Relaxed structures: CuAuSn

Films of CuAuSn with (110) faces were cut to different thicknesses. Each has the bulk's composition, and bare surfaces. The in-plane lattice was held at the bulk's, and all atoms relaxed.

CuAuSn (F-43m), relaxed in r2SCAN+SOC:
{"group": "F-43m", "cell": {"a": 6.091}, "sites": [["Au", "4c", 0.25, 0.25, 0.25], ["Cu", "4a", 0, 0, 0], ["Sn", "4d", 0.25, 0.25, 0.75]]}

The (110) surface of CuAuSn (F-43m), 4.3 Å film, relaxed in r2SCAN:
6
Lattice="6.1027 0 0 0 4.3153 0 0 0 15.1442" pbc="T T F"
Cu 3.127 2.158 6.405
Sn 1.528 0 6.527
Au 4.499 0 6.755
Au 1.447 2.158 8.389
Sn 4.58 2.158 8.617
Cu 0.076 0 8.739

The (110) surface of CuAuSn (F-43m), 4.3 Å film, relaxed in PBEsol:
6
Lattice="6.0646 0 0 0 4.2883 0 0 0 15.1442" pbc="T T F"
Cu 3.103 2.144 6.388
Sn 1.502 0 6.541
Au 4.492 0 6.736
Au 1.46 2.144 8.408
Sn 4.535 2.144 8.603
Cu 0.07 0 8.756

The (110) surface of CuAuSn (F-43m), 4.3 Å film, relaxed in r2SCAN+SOC:
6
Lattice="6.0908 0 0 0 4.3068 0 0 0 15.1442" pbc="T T F"
Cu 3.127 2.153 6.402
Sn 1.521 0 6.519
Au 4.488 0 6.767
Au 1.442 2.153 8.377
Sn 4.567 2.153 8.625
Cu 0.082 0 8.742

The (110) surface of CuAuSn (F-43m), 6.4 Å film, relaxed in r2SCAN:
9
Lattice="6.1027 0 0 0 4.3153 0 0 0 17.2883" pbc="T T F"
Sn 1.501 0 6.476
Cu 3.058 2.158 6.492
Au 4.491 0 6.677
Cu 0.103 0 8.644
Au 1.558 2.158 8.644
Sn 4.648 2.158 8.644
Au 4.491 0 10.612
Sn 1.501 0 10.812
Cu 3.058 2.158 10.796

The (110) surface of CuAuSn (F-43m), 6.4 Å film, relaxed in PBEsol:
9
Lattice="6.0646 0 0 0 4.2883 0 0 0 17.2883" pbc="T T F"
Sn 1.487 0 6.49
Cu 3.042 2.144 6.485
Au 4.472 0 6.677
Cu 0.094 0 8.644
Au 1.556 2.144 8.644
Sn 4.607 2.144 8.644
Au 4.472 0 10.612
Sn 1.487 0 10.799
Cu 3.042 2.144 10.803

The (110) surface of CuAuSn (F-43m), 6.4 Å film, relaxed in r2SCAN+SOC:
9
Lattice="6.0908 0 0 0 4.3068 0 0 0 17.2883" pbc="T T F"
Sn 1.495 0 6.474
Cu 3.054 2.153 6.493
Au 4.479 0 6.689
Cu 0.106 0 8.644
Au 1.561 2.153 8.644
Sn 4.639 2.153 8.644
Au 4.479 0 10.599
Sn 1.495 0 10.814
Cu 3.054 2.153 10.795

The (110) surface of CuAuSn (F-43m), 8.6 Å film, relaxed in r2SCAN:
12
Lattice="6.1027 0 0 0 4.3153 0 0 0 19.4325" pbc="T T F"
Sn 1.512 0 6.412
Cu 2.999 2.158 6.446
Au 4.415 0 6.704
Cu 0.094 0 8.597
Au 1.609 2.158 8.668
Sn 4.629 2.158 8.659
Sn 1.577 0 10.773
Au 4.66 0 10.765
Cu 3.146 2.158 10.835
Au 1.363 2.158 12.728
Cu 6.05 0 12.987
Sn 4.563 2.158 13.02

The (110) surface of CuAuSn (F-43m), 8.6 Å film, relaxed in PBEsol:
12
Lattice="6.0646 0 0 0 4.2883 0 0 0 19.4325" pbc="T T F"
Sn 1.491 0 6.45
Cu 2.99 2.144 6.443
Au 4.411 0 6.702
Cu 0.083 0 8.627
Sn 4.595 2.144 8.648
Au 1.592 2.144 8.655
Sn 1.562 0 10.785
Au 4.624 0 10.778
Cu 3.115 2.144 10.805
Au 1.379 2.144 12.731
Cu 6.022 0 12.989
Sn 4.524 2.144 12.983

The (110) surface of CuAuSn (F-43m), 8.6 Å film, relaxed in r2SCAN+SOC:
12
Lattice="6.0908 0 0 0 4.3068 0 0 0 19.4325" pbc="T T F"
Sn 1.507 0 6.422
Cu 2.999 2.153 6.447
Au 4.41 0 6.711
Cu 0.091 0 8.607
Au 1.602 2.153 8.662
Sn 4.618 2.153 8.657
Sn 1.573 0 10.776
Au 4.648 0 10.77
Cu 3.136 2.153 10.826
Au 1.364 2.153 12.721
Cu 6.045 0 12.986
Sn 4.552 2.153 13.011

The (110) surface of CuAuSn (F-43m), 10.7 Å film, relaxed in r2SCAN:
15
Lattice="6.1027 0 0 0 4.3153 0 0 0 21.5766" pbc="T T F"
Sn 1.506 0 6.412
Cu 3.025 2.158 6.397
Au 4.416 0 6.681
Cu 0.071 0 8.623
Au 1.573 2.158 8.585
Sn 4.602 2.158 8.617
Sn 1.56 0 10.788
Au 4.634 0 10.788
Cu 3.087 2.158 10.788
Cu 0.071 0 12.953
Au 1.573 2.158 12.992
Sn 4.602 2.158 12.959
Au 4.416 0 14.895
Sn 1.506 0 15.165
Cu 3.025 2.158 15.18

The (110) surface of CuAuSn (F-43m), 10.7 Å film, relaxed in PBEsol:
15
Lattice="6.0646 0 0 0 4.2883 0 0 0 21.5766" pbc="T T F"
Cu 3.019 2.144 6.401
Sn 1.491 0 6.456
Au 4.416 0 6.684
Au 1.566 2.144 8.584
Sn 4.563 2.144 8.625
Cu 0.06 0 8.652
Sn 1.548 0 10.788
Au 4.587 0 10.788
Cu 3.056 2.144 10.788
Cu 0.06 0 12.925
Au 1.566 2.144 12.992
Sn 4.563 2.144 12.952
Au 4.416 0 14.892
Sn 1.491 0 15.121
Cu 3.019 2.144 15.176

The (110) surface of CuAuSn (F-43m), 10.7 Å film, relaxed in r2SCAN+SOC:
15
Lattice="6.0908 0 0 0 4.3068 0 0 0 21.5766" pbc="T T F"
Sn 1.502 0 6.426
Cu 3.023 2.153 6.403
Au 4.408 0 6.701
Cu 0.07 0 8.636
Au 1.571 2.153 8.587
Sn 4.591 2.153 8.621
Sn 1.563 0 10.788
Au 4.619 0 10.788
Cu 3.08 2.153 10.788
Cu 0.07 0 12.94
Au 1.571 2.153 12.99
Sn 4.591 2.153 12.956
Au 4.408 0 14.875
Sn 1.502 0 15.151
Cu 3.023 2.153 15.174
